Relaxed structures: SnSi5C6

Biaxial strain was applied to SnSi5C6 in the (10-10) plane. Positive strain is tensile. Indices refer to the conventional cell of the ordered crystal (P3m1). The atoms and the rest of the lattice relaxed, so that the only stress is the imposed one.

SnSi5C6 (P3m1), -1.2% biaxial strain in the (10-10) plane, relaxed in PBEsol (GPAW):
{"group": "Cm", "cell": {"a": 5.503, "b": 3.124, "c": 15.42, "beta": 90.0}, "sites": [["C", "2a", 0.1679, 0.5, 0.711], ["C", "2a", 0.168, 0.5, 0.0331], ["C", "2a", 0.3289, 0, 0.3919], ["C", "2a", 0.3372, 0, 0.8715], ["C", "2a", 0.4985, 0.5, 0.1924], ["C", "2a", 0.4987, 0.5, 0.5503], ["Si", "2a", 0.1665, 0.5, 0.1547], ["Si", "2a", 0.1692, 0.5, 0.8325], ["Si", "2a", 0.3307, 0, 0.5111], ["Si", "2a", 0.3359, 0, 0.9935], ["Si", "2a", 0.5, 0.5, 0.6718], ["Sn", "2a", 0.4984, 0.5, 0.3326]]}

SnSi5C6 (P3m1), -2.4% biaxial strain in the (10-10) plane, relaxed in PBEsol (GPAW):
{"group": "Cm", "cell": {"a": 5.532, "b": 3.086, "c": 15.233, "beta": 90.0}, "sites": [["C", "2a", 0.1693, 0.5, 0.2892], ["C", "2a", 0.1694, 0.5, 0.9671], ["C", "2a", 0.3241, 0, 0.6083], ["C", "2a", 0.3415, 0, 0.1287], ["C", "2a", 0.4968, 0.5, 0.8078], ["C", "2a", 0.4974, 0.5, 0.4499], ["Si", "2a", 0.1664, 0.5, 0.8451], ["Si", "2a", 0.1719, 0.5, 0.1672], ["Si", "2a", 0.3279, 0, 0.4887], ["Si", "2a", 0.3388, 0, 0.0063], ["Si", "2a", 0.4999, 0.5, 0.328], ["Sn", "2a", 0.4965, 0.5, 0.6674]]}

SnSi5C6 (P3m1), -3.6% biaxial strain in the (10-10) plane, relaxed in PBEsol (GPAW):
{"group": "Cm", "cell": {"a": 5.563, "b": 3.048, "c": 15.046, "beta": 90.0}, "sites": [["C", "2a", 0.1708, 0.5, 0.2894], ["C", "2a", 0.1709, 0.5, 0.9674], ["C", "2a", 0.3191, 0, 0.6085], ["C", "2a", 0.346, 0, 0.129], ["C", "2a", 0.4951, 0.5, 0.8081], ["C", "2a", 0.496, 0.5, 0.4501], ["Si", "2a", 0.1662, 0.5, 0.8449], ["Si", "2a", 0.1748, 0.5, 0.1669], ["Si", "2a", 0.3249, 0, 0.4883], ["Si", "2a", 0.3419, 0, 0.0061], ["Si", "2a", 0.4999, 0.5, 0.3276], ["Sn", "2a", 0.4944, 0.5, 0.6674]]}

SnSi5C6 (P3m1), -3.6% biaxial strain in the (10-10) plane, other dimensions held, relaxed in PBEsol (GPAW):
{"group": "Cm", "cell": {"a": 5.477, "b": 3.048, "c": 15.046, "beta": 90.0}, "sites": [["C", "2a", 0.1698, 0.5, 0.0326], ["C", "2a", 0.1698, 0.5, 0.7108], ["C", "2a", 0.3228, 0, 0.3919], ["C", "2a", 0.3428, 0, 0.8712], ["C", "2a", 0.4963, 0.5, 0.1919], ["C", "2a", 0.4971, 0.5, 0.5502], ["Si", "2a", 0.1664, 0.5, 0.1548], ["Si", "2a", 0.1726, 0.5, 0.8329], ["Si", "2a", 0.3271, 0, 0.5117], ["Si", "2a", 0.3398, 0, 0.9937], ["Si", "2a", 0.4999, 0.5, 0.6723], ["Sn", "2a", 0.4957, 0.5, 0.3322]]}
